Relaxed structures: Hg3AsSe3SI

One point defect at a time was put into Hg3AsSe3SI: I vacancy; Se-on-Hg antisite; Hg interstitial. The perfect cell has 36 atoms. Its lattice was held, and the atoms relaxed.

Hg3AsSe3SI (P63mc), relaxed in PBE:
{"group": "P6_3mc", "cell": {"a": 7.809, "c": 10.962}, "sites": [["As", "2a", 0, 0, 0.2612], ["Hg", "6c", 0.0078, 0.5039, 0.7621], ["I", "2b", "1/3", "2/3", 0.4632], ["S", "2b", "1/3", "2/3", 0.8712], ["Se", "6c", 0.1533, 0.3067, 0.1445]]}

A neutral I vacancy in Hg3AsSe3SI (P63mc), 36-atom cell, spin-polarized, relaxed in PBE:
{"group": "P3m1", "cell": {"a": 7.809, "c": 21.924}, "sites": [["As", "1b", "1/3", "2/3", 0.1159], ["As", "1b", "1/3", "2/3", 0.3657], ["As", "1b", "1/3", "2/3", 0.6169], ["As", "1b", "1/3", "2/3", 0.8749], ["Hg", "3d", 0.3205, 0.1603, 0.3684], ["Hg", "3d", 0.3295, 0.1647, 0.8715], ["Hg", "3d", 0.3411, 0.1706, 0.616], ["Hg", "3d", 0.3609, 0.1804, 0.1284], ["I", "1a", 0, 0, 0.5135], ["I", "1c", "2/3", "1/3", 0.261], ["I", "1c", "2/3", "1/3", 0.7718], ["S", "1a", 0, 0, 0.3106], ["S", "1a", 0, 0, 0.819], ["S", "1c", "2/3", "1/3", 0.0629], ["S", "1c", "2/3", "1/3", 0.5611], ["Se", "3d", 0.0264, 0.5132, 0.933], ["Se", "3d", 0.0272, 0.5136, 0.4243], ["Se", "3d", 0.1799, 0.3598, 0.675], ["Se", "3d", 0.1822, 0.3645, 0.176]]}

A neutral Se-on-Hg antisite in Hg3AsSe3SI (P63mc), 36-atom cell, relaxed in PBE:
36
Lattice="7.8086 0 0 -3.9043 6.7624 0 0 0 21.9242" pbc="T T T"
I 4.044 2.304 0.235
S 0.174 4.574 1.258
As 0.206 0.027 2.41
Hg -1.735 3.433 2.405
Hg 2.103 3.426 2.374
Hg 0.18 6.715 2.553
Se 1.955 1.092 3.729
Se 6.232 1.079 3.694
Se 4.085 4.72 3.698
I 0.373 4.876 5.755
Se 5.627 2.868 6.995
S 3.592 1.956 7.227
Hg -0.518 6.033 8.135
As 3.531 6.71 8.212
Hg 2.51 3.469 8.753
Se -0.856 2.246 8.868
Se 1.819 5.708 9.709
Se -2.491 6.364 9.752
I 3.83 2.283 11.571
S -0.056 4.504 12.558
Hg 1.87 3.379 13.711
Hg 5.838 3.4 13.733
As 3.858 6.741 13.764
Hg -0.056 6.636 13.863
Se 5.969 1.034 15.036
Se 3.848 4.674 15.045
Se 1.734 1.029 15.054
I 0.03 4.533 16.876
S 3.958 2.283 17.854
As 0.07 0.032 19.052
Hg 3.964 0.086 19.06
Hg -1.944 3.385 19.052
Hg 2.072 3.38 19.081
Se 0.06 2.102 20.338
Se -2.048 5.758 20.342
Se 2.176 5.763 20.334

A neutral Hg interstitial in Hg3AsSe3SI (P63mc), 36-atom cell, relaxed in PBE:
37
Lattice="7.8086 0 0 -3.9043 6.7624 0 0 0 21.9242" pbc="T T T"
S -0.117 4.576 0.946
Hg 1.849 3.441 1.988
As 7.738 0.041 2.144
Hg -1.966 3.415 2.161
Hg -0.037 6.757 2.161
Se 1.74 1.126 3.373
Se 3.799 4.693 3.373
Se 5.964 1.065 3.473
Hg -2.655 6.041 5.984
I 0.31 4.329 6.255
S 4.038 2.177 7.341
Hg 2.076 3.309 8.443
Hg 4.007 0.026 8.62
Hg 5.885 3.28 8.62
As 7.803 0.003 8.661
Se -2.05 5.692 9.822
Se 0.106 2.106 9.918
Se 2.134 5.618 9.918
I 3.936 2.236 11.584
S 0.008 4.504 12.538
Hg -1.892 3.403 13.741
Hg 1.906 3.408 13.747
Hg 0.011 6.7 13.741
As -3.902 6.761 13.723
Se 1.796 1.029 15.011
Se 6.027 1.028 15.022
Se 3.911 4.693 15.011
I -0.013 4.516 16.74
S 3.889 2.263 17.676
As 7.784 0.014 18.868
Hg 3.882 0.074 18.894
Hg 1.981 3.364 18.87
Hg 5.781 3.364 18.894
Se -0.017 2.08 20.159
Se -2.141 5.744 20.16
Se 2.094 5.738 20.159
I 3.911 2.25 21.866
